Relaxed structures from a DFT study of Pb on Zr's site in ZrO2 (P21/c)

They can include metastable forms and reference structures, such as a clean host or a free molecule. Learned potentials proposed many of the starting structures, and made any amorphous part.

A periodic cell (O48PbZr23), relaxed in DD-RSH-CAM:
72
Lattice="6.0144 -5.2253 -5.2696 6.0144 5.2253 -5.2696 3.4302 0 10.5104" pbc="T T T"
O 8.552 0.903 -7.122
Zr 10.246 -0.227 -6.799
Zr 7.348 -2.828 -6.39
Zr 7.359 2.39 -6.377
O 9.058 -1.708 -6.053
O 10.95 1.268 -5.414
O 6.225 -1.258 -5.137
O 11.38 -1.273 -5.138
O 6.212 3.955 -5.149
O 8.115 -3.472 -4.514
O 8.116 1.717 -4.491
Zr 9.825 -2.386 -4.17
Zr 9.837 2.815 -4.182
Zr 12.076 0.22 -3.758
Zr 6.923 0.221 -3.744
O 8.632 -0.894 -3.423
O 5.349 -3.885 -2.765
O 5.362 1.326 -2.776
O 10.519 1.34 -2.785
O 5.8 -1.348 -2.504
O 10.952 -1.338 -2.511
O 5.778 3.846 -2.491
O 2.54 0.906 -1.858
O 7.69 0.905 -1.864
O 12.836 0.903 -1.879
O 7.716 -4.314 -1.814
Zr 14.537 -0.21 -1.565
Zr 4.238 -0.224 -1.535
Zr 9.394 -0.218 -1.545
Zr 6.497 -2.827 -1.103
Zr 6.497 2.379 -1.103
O 3.04 -1.707 -0.782
O 8.198 -1.701 -0.79
O 8.201 3.511 -0.793
O 10.089 1.274 -0.154
O 4.938 1.265 -0.139
O 5.37 -1.275 0.125
O 10.523 -1.268 0.115
O 7.251 -3.501 0.781
O 7.26 1.705 0.773
O 12.413 1.709 0.756
Zr 8.96 -2.383 1.085
Zr 8.96 2.833 1.088
Pb 0.921 0.186 1.54
Zr 6.06 0.217 1.524
Zr 11.217 0.224 1.504
O 7.764 -0.901 1.84
O 12.91 -0.91 1.83
O 7.763 4.324 1.829
O 2.686 -0.905 1.86
O 9.662 -3.882 2.46
O 4.512 1.347 2.492
O 9.661 1.344 2.475
O 10.084 -1.335 2.741
O 10.085 3.884 2.747
O 4.952 -1.343 2.768
O 6.832 0.909 3.398
Zr 8.53 -0.215 3.717
Zr 3.408 -0.223 3.761
Zr 5.639 -2.837 4.149
Zr 5.634 2.396 4.145
O 7.331 -1.701 4.468
O 7.337 3.516 4.464
O 9.201 -3.925 5.055
O 4.083 1.275 5.122
O 9.229 1.281 5.105
O 4.507 -1.271 5.393
O 6.4 1.704 6.025
Zr 8.104 -2.386 6.339
Zr 8.084 2.825 6.35
Zr 5.203 0.22 6.782
O 6.902 -0.912 7.101

A periodic cell (O48PbZr23, charge -1, net moment 1 μB), relaxed in DD-RSH-CAM:
72
Lattice="6.0144 -5.2253 -5.2696 6.0144 5.2253 -5.2696 3.4302 0 10.5104" pbc="T T T"
O 8.525 0.882 -7.115
Zr 10.26 -0.214 -6.815
Zr 7.357 -2.819 -6.388
Zr 7.342 2.39 -6.381
O 9.067 -1.682 -6.077
O 10.958 1.252 -5.381
O 6.15 3.853 -5.254
O 6.231 -1.26 -5.138
O 11.396 -1.268 -5.131
O 8.135 -3.379 -4.53
O 8.107 1.733 -4.483
Zr 9.831 -2.366 -4.187
Zr 9.855 2.803 -4.177
Zr 6.92 0.218 -3.749
Zr 12.074 0.222 -3.749
O 8.649 -0.863 -3.429
O 5.358 1.297 -2.786
O 10.516 1.342 -2.769
O 5.27 -3.819 -2.685
O 5.827 -1.332 -2.507
O 10.948 -1.332 -2.505
O 5.702 3.772 -2.458
O 2.542 0.898 -1.853
O 7.687 0.906 -1.858
O 12.829 0.895 -1.871
O 7.742 -4.305 -1.729
Zr 14.542 -0.218 -1.563
Zr 4.245 -0.236 -1.543
Zr 9.389 -0.215 -1.542
Zr 6.493 -2.842 -1.104
Zr 6.481 2.37 -1.104
O 3.039 -1.715 -0.783
O 8.199 -1.696 -0.79
O 8.198 3.497 -0.797
O 10.087 1.276 -0.15
O 4.934 1.259 -0.14
O 5.373 -1.277 0.119
O 10.517 -1.266 0.117
O 7.238 -3.478 0.814
O 7.254 1.706 0.783
O 12.405 1.719 0.766
Zr 8.961 -2.385 1.085
Zr 8.959 2.83 1.081
Pb 0.955 0.169 1.52
Zr 6.058 0.21 1.531
Zr 11.217 0.226 1.507
O 7.775 -0.89 1.834
O 12.91 -0.892 1.801
O 7.768 4.328 1.825
O 2.795 -0.924 1.892
O 9.673 -3.889 2.44
O 9.649 1.348 2.473
O 4.514 1.353 2.488
O 10.081 -1.338 2.738
O 10.098 3.885 2.715
O 5.026 -1.346 2.781
O 6.833 0.912 3.399
Zr 8.528 -0.223 3.722
Zr 3.413 -0.23 3.765
Zr 5.628 2.397 4.142
Zr 5.649 -2.834 4.151
O 7.326 -1.688 4.477
O 7.281 3.535 4.455
O 9.15 -3.872 4.986
O 9.224 1.248 5.104
O 4.093 1.278 5.125
O 4.505 -1.271 5.386
O 6.404 1.697 6.023
Zr 8.125 -2.407 6.35
Zr 8.081 2.823 6.337
Zr 5.208 0.214 6.778
O 6.91 -0.919 7.102

A periodic cell (O48PbZr23, charge -2), relaxed in DD-RSH-CAM:
72
Lattice="6.0144 -5.2253 -5.2696 6.0144 5.2253 -5.2696 3.4302 0 10.5104" pbc="T T T"
O 8.507 0.857 -7.12
Zr 10.271 -0.207 -6.833
Zr 7.374 -2.817 -6.386
Zr 7.336 2.388 -6.401
O 9.079 -1.659 -6.109
O 10.974 1.232 -5.364
O 6.248 -1.273 -5.147
O 11.419 -1.268 -5.137
O 8.161 -3.304 -4.553
O 8.097 1.753 -4.485
Zr 9.839 -2.356 -4.207
Zr 9.873 2.788 -4.192
Zr 6.925 0.21 -3.765
Zr 12.077 0.22 -3.749
O 8.672 -0.837 -3.446
O 5.358 1.263 -2.806
O 10.514 1.346 -2.767
O 5.205 -3.762 -2.625
O 5.86 -1.327 -2.527
O 10.95 -1.323 -2.512
O 5.63 3.696 -2.439
O 2.55 0.887 -1.859
O 7.688 0.899 -1.863
O 12.826 0.886 -1.876
O 7.772 -4.298 -1.656
Zr 4.259 -0.25 -1.561
Zr 14.548 -0.227 -1.586
Zr 9.393 -0.213 -1.548
Zr 6.499 -2.852 -1.109
Zr 6.475 2.353 -1.112
O 3.042 -1.724 -0.802
O 8.209 -1.695 -0.801
O 8.199 3.483 -0.818
O 4.934 1.248 -0.152
O 10.089 1.278 -0.157
O 5.385 -1.284 0.098
O 10.516 -1.262 0.113
O 7.233 -3.458 0.839
O 7.257 1.704 0.781
O 12.407 1.726 0.767
Zr 8.97 -2.389 1.078
Zr 8.963 2.825 1.06
Pb 0.994 0.126 1.483
Zr 6.059 0.2 1.53
Zr 11.222 0.228 1.496
O 7.797 -0.878 1.816
O 12.92 -0.871 1.763
O 7.774 4.325 1.807
O 2.93 -0.936 1.906
O 9.686 -3.898 2.414
O 4.527 1.357 2.481
O 9.643 1.354 2.461
O 10.089 -1.345 2.729
O 10.12 3.886 2.669
O 5.133 -1.351 2.784
O 6.849 0.917 3.393
Zr 8.534 -0.235 3.716
Zr 3.415 -0.229 3.753
Zr 5.666 -2.832 4.142
Zr 5.625 2.398 4.125
O 7.223 3.565 4.447
O 7.335 -1.681 4.476
O 9.113 -3.843 4.925
O 9.229 1.207 5.095
O 4.112 1.28 5.124
O 9.515 3.752 5.134
O 4.507 -1.269 5.363
O 6.415 1.689 6.011
Zr 8.146 -2.424 6.347
Zr 8.076 2.812 6.316
Zr 5.215 0.206 6.765
O 6.925 -0.924 7.089

A periodic cell (O48PbZr23, charge +1, net moment 1 μB), relaxed in DD-RSH-CAM:
72
Lattice="6.0144 -5.2253 -5.2696 6.0144 5.2253 -5.2696 3.4302 0 10.5104" pbc="T T T"
O 8.535 0.9 -7.13
Zr 10.212 -0.221 -6.792
Zr 7.352 2.383 -6.377
O 9.061 -1.706 -6.025
O 10.949 1.281 -5.418
O 6.254 -1.295 -5.146
O 11.421 -1.24 -5.139
O 6.189 3.92 -5.139
O 8.199 -3.542 -4.517
O 8.123 1.692 -4.494
Zr 9.971 -2.316 -4.154
Zr 9.826 2.817 -4.192
Zr 6.927 0.201 -3.752
Zr 12.111 0.263 -3.755
O 8.618 -0.99 -3.418
O 5.329 -3.901 -2.771
O 5.369 1.301 -2.774
O 10.526 1.343 -2.791
O 5.787 -1.354 -2.513
O 10.987 -1.311 -2.52
O 5.742 3.813 -2.474
O 7.711 -4.283 -1.877
O 7.708 0.895 -1.886
O 12.86 0.93 -1.877
O 2.518 0.916 -1.776
Zr 14.537 -0.216 -1.553
Zr 4.23 -0.223 -1.525
Zr 9.405 -0.22 -1.546
Zr 6.489 -2.814 -1.116
Zr 6.519 2.356 -1.113
O 3.037 -1.725 -0.791
O 8.189 -1.682 -0.788
O 8.196 3.522 -0.809
O 10.088 1.279 -0.16
O 4.924 1.288 -0.129
O 5.365 -1.263 0.115
O 10.524 -1.264 0.098
O 7.267 -3.494 0.753
O 7.257 1.709 0.768
O 12.414 1.715 0.75
Zr 8.958 -2.37 1.063
Zr 8.956 2.839 1.087
Zr 6.057 0.216 1.524
Zr 11.215 0.234 1.49
Pb 0.834 0.087 1.588
O 2.666 -0.884 1.829
O 7.753 -0.901 1.842
O 12.902 -0.915 1.832
O 7.774 4.336 1.837
O 9.661 -3.861 2.461
O 4.527 1.376 2.494
O 9.655 1.351 2.471
O 10.084 -1.323 2.719
O 4.931 -1.332 2.763
O 10.085 3.891 2.756
O 6.829 0.906 3.405
Zr 3.399 -0.208 3.743
Zr 8.517 -0.205 3.711
Zr 5.631 -2.825 4.145
Zr 10.747 -2.781 4.06
Zr 5.633 2.395 4.153
O 7.337 -1.697 4.475
O 7.332 3.508 4.471
O 9.264 -3.937 5.084
O 4.07 1.273 5.116
O 9.223 1.255 5.114
O 4.502 -1.262 5.395
O 6.371 1.699 6.047
Zr 8.091 -2.383 6.339
Zr 8.053 2.79 6.36
Zr 5.181 0.203 6.792
O 6.892 -0.897 7.108
